Crystal record: Dy9Mn5Cu4 (Pmmm)

The starting structure is that of Mg5Tb9Ni4 (P4/mmm), with Tb replaced by Dy, Mg replaced by Mn, and Ni replaced by Cu.

VASP relaxed the atoms and the lattice in PBE, with PBE PAW potentials (Mn_pv, Cu, Dy_3), a 520 eV cutoff, Gaussian smearing of 0.1 eV and 3×3×8 k-points along the computed cell's own vectors. The spins are collinear and spin–orbit coupling is left out, so no moment has an orbital part. An atom's moment is the part within a sphere round it, so the atoms' moments needn't add up to the cell's. In a test, such moments on V to Ni lay typically 0.2 to 0.4 μB from measured ordered moments. In a test, a search of spin orders like the one below ended with antiparallel spins for three in four known antiferromagnets, and with parallel ones for seven in eight ferromagnets.

Computing times, on virtual CPUs of a shared Intel Xeon server
Method | k-points | Work | Runs | Total CPU time
PBE (VASP) | 3×3×8 | 1 cell of 18 atoms, relaxed | 10 | 8.2 h
A total includes any relaxation, mostly from another method's geometry, and further runs for band edges, spin states, other properties or references, whose cells and meshes can differ.

A machine-learned potential finds that the relaxed structure, once disturbed, distorts and gains about 24 meV per atom or more. The 4f electrons of Dy are frozen in the core, as in Dy³⁺, so no computed moment includes theirs. By Hund's rules the free ion has 10 μB, from spin and orbit together, and a crystal's field can lower that. The PBE formation energy is against the pure elements, each relaxed by the same method, and has no fitted corrections. In a test on known compounds, such values lay typically 0.05 eV per atom from measured enthalpies, and over 0.18 in one case of ten.

The crystal is orthorhombic (Pmmm). Its 18-atom cell in extended XYZ format, in Å:
18
Lattice="10.4846 0 0 0 10.6059 0 0 0 3.5427" pbc="T T T"
Mn 0 6.847 0
Mn 0 3.759 0
Mn 6.76 0 0
Mn 3.725 0 0
Mn 0 0 0
Cu 7.271 7.341 0
Cu 3.213 3.265 0
Cu 7.271 3.265 0
Cu 3.213 7.341 0
Dy 8.79 8.866 1.771
Dy 1.695 1.74 1.771
Dy 8.79 1.74 1.771
Dy 1.695 8.866 1.771
Dy 5.242 8.648 1.771
Dy 5.242 1.958 1.771
Dy 8.547 5.303 1.771
Dy 1.937 5.303 1.771
Dy 5.242 5.303 0

Spin moments in μB, without the 4f electrons of Dy, in the same order of atoms:
PBE: 3.45 3.45 −3.43 −3.43 3.22 0.00 0.00 0.00 0.00 −0.09 −0.09 −0.09 −0.09 0.21 0.21 −0.17 −0.17 0.00

Property | Method and value
Net spin moment of the 18-atom cell, without the 4f electrons of Dy | PBE gives 3.06 μB
Formation energy | PBE gives 0.027 eV/atom
Volume | PBE gives 21.89 Å³ per atom

In PBE the state given has antiparallel spins that don't cancel, and no gap or one of under 0.1 eV. Its spins started with sizes of 4 μB on Mn. The crystal was first relaxed from a start with parallel spins, and two other patterns of signs were then tried at that geometry. The lower lay 5 meV per atom of Mn below the first state, so it was relaxed in its turn and is the one given. The first had parallel spins, with a net moment of 16.30 μB for this cell. So small a difference leaves the true order open. The relaxation kept the symmetry of the atoms and their starting spins. Any distortions of under 0.02 Å were then averaged out. The crystal started in the space group P4/mmm and ended in Pmmm. That change may belong to this one state at 0 K, and need not be seen in a sample.

As the formation energy is positive, the crystal is unstable against its elements in this method.